Crystal record: Ge2BiSbTeSe4 (Cm)

This crystal was modelled from Ge2BiSbTe5 (Cm; itself made from Ge2Sb2Te5 by substitution) by replacing 80% of the Te by Se in an ordered pattern.

How was it computed?
Structure relaxed by PBE in the program VASP. Relaxed separately: the machine-learned potential MACE-MPA-0.

Computing times, on virtual CPUs of a shared server
Method | k-points | One run
PBE (VASP) | 5×5×4 | 4.3 min on 2 CPUs
HSEsol (VASP) | 3×3×2 | 3 min on 4 CPUs
MACE-MPA-0 | n/a | under 1 s on 1 CPU
One run is the wall time to compute the 9-atom cell from scratch, at fixed geometry with those k-points, plus any analysis of its bands, orbitals and charges, which differs between methods.

Where are the atoms?
The crystal is monoclinic (Cm). Its primitive cell in JSON:
{"lattice_angstrom": [[6.6362, -2.934, -0.0771], [6.6362, 2.934, -0.0771], [-6.7019, 0.0, 6.9397]], "species": ["Ge", "Ge", "Sb", "Se", "Se", "Se", "Se", "Te", "Bi"], "fractional": [[0.5341, 0.5341, 0.0587], [0.2825, 0.2825, 0.2086], [0.1088, 0.1088, 0.4311], [0.3733, 0.3733, 0.5563], [0.1997, 0.1997, 0.7742], [0.7935, 0.7935, 0.2012], [0.5989, 0.5989, 0.3787], [0.9914, 0.9914, 0.9884], [0.9179, 0.9179, 0.6029]]}

Bi has 5 Se at 2.83 to 3.12 and 1 Te at 3.11 Å; Sb has 5 Se at 2.61 to 3.06 and 1 Te at 3.36 Å.

What is known of its stability?
At 0 K, MACE-MPA-0 finds it unstable, with imaginary vibration at the zone centre (down to 86i cm⁻¹).

What does the calculation predict?
Method | Formation energy (eV/atom) | Volume per atom (Å³)
PBE | −0.206 | 29.69
MACE-MPA-0 | −0.216 | 29.74